Monoclinic TlMn3Fe4O12 from first principles

The starting structure is that of NaMn7O12 (Im-3), with the Mn on one of its sites replaced by Fe, and Na replaced by Tl.

VASP relaxed the atoms and the lattice in PBE+U, with PBE PAW potentials (O, Mn_pv, Fe_pv, Tl_d), a 520 eV cutoff, Gaussian smearing of 0.05 eV, U = 3.9 eV on Mn d, U = 5.3 eV on Fe d and 4×4×4 k-points along the computed cell's own vectors. r2SCAN was run once at that geometry, with no U, from the same starting spins. The spins are collinear and spin–orbit coupling is left out, so no moment has an orbital part. An atom's moment is the part within a sphere round it, so the atoms' moments needn't add up to the cell's. In a test, such moments on V to Ni lay typically 0.2 to 0.4 μB from measured ordered moments. In a test, a search of spin orders like the one below ended with antiparallel spins for three in four known antiferromagnets, and with parallel ones for seven in eight ferromagnets.

Computing times, on virtual CPUs of a shared server
Method | k-points | Work | Runs | Total CPU time
PBE+U (VASP) | 4×4×4 | 1 cell of 20 atoms, relaxed | 9 | 2.7 h
r2SCAN (VASP) | 4×4×4 | 1 cell of 20 atoms, fixed geometry | 1 | 60 min
A total includes any relaxation, mostly from another method's geometry, and further runs for band edges, spin states, other properties or references, whose cells and meshes can differ.

The relaxed crystal lies within 0.1 Å of the higher symmetry Im-3. In a test of crystals so near a higher symmetry, about one in twenty had stopped over 1 meV per atom short of its minimum. In a metal, r2SCAN tends to overstate moments. The PBE+U formation energy is against the pure elements, each relaxed by the same method but with no U on Mn or Fe. It includes the fitted corrections of Wang et al. (2021) that the Materials Project uses: −0.687 eV for each O, −1.668 eV for each Mn and −2.256 eV for each Fe. In a test on known compounds, such values lay typically 0.05 eV per atom from measured enthalpies, and over 0.18 in one case of ten. It doesn't show whether the crystal is stable against other compounds.

Property | Method and value
Net spin moment of the 20-atom cell | PBE+U gives 4.00 μB, r2SCAN gives 4.00 μB
Formation energy | PBE+U gives −1.667 eV/atom
Volume | PBE+U gives 10.76 Å³ per atom

In PBE+U the state given has antiparallel spins that don't cancel, and no gap or one of under 0.1 eV. Its spins started with sizes of 5 μB on Mn and 5 μB on Fe. The crystal was first relaxed from a start with parallel spins, and two other patterns of signs were then tried at that geometry. The lower lay 78 meV per atom of Fe or Mn below the first state, so it was relaxed in its turn and is the one given. The first had parallel spins, with a net moment of 31.52 μB for this cell. An order that wasn't tried may lie lower. The relaxation kept the symmetry of the atoms and their starting spins. Any distortions of under 0.02 Å were then averaged out. The crystal started in the space group Im-3 and ended in C2/m. That change may belong to this one state at 0 K, and need not be seen in a sample.

The crystal is monoclinic, C2/m (No. 12), with a = 10.649 Å, b = 7.564 Å, c = 7.528 Å, β = 134.8°. These and the sites are of the conventional cell, and the computed one has 20 atoms.

Element | Site | Position | Spin moment in PBE+U (μB) | Spin moment in r2SCAN (μB)
O | 8j | 0.3115, 0.1746, 0.3119 | −0.05 | −0.04
O | 8j | 0.4997, 0.1881, 0.1749 | −0.04 | −0.02
O | 4i | 0.1770, 0, 0.4931 | 0.20 | 0.22
O | 4i | 0.8293, 0, 0.1367 | −0.06 | −0.10
Mn | 2d | 0, 1/2, 1/2 | 3.89 | 3.74
Mn | 2b | 0, 1/2, 0 | 3.88 | 3.73
Mn | 2c | 0, 0, 1/2 | −3.86 | −3.70
Fe | 4f | 1/4, 1/4, 1/2 | 4.28 | 4.06
Fe | 4e | 1/4, 1/4, 0 | −4.27 | −4.01
Tl | 2a | 0, 0, 0 | 0.01 | −0.04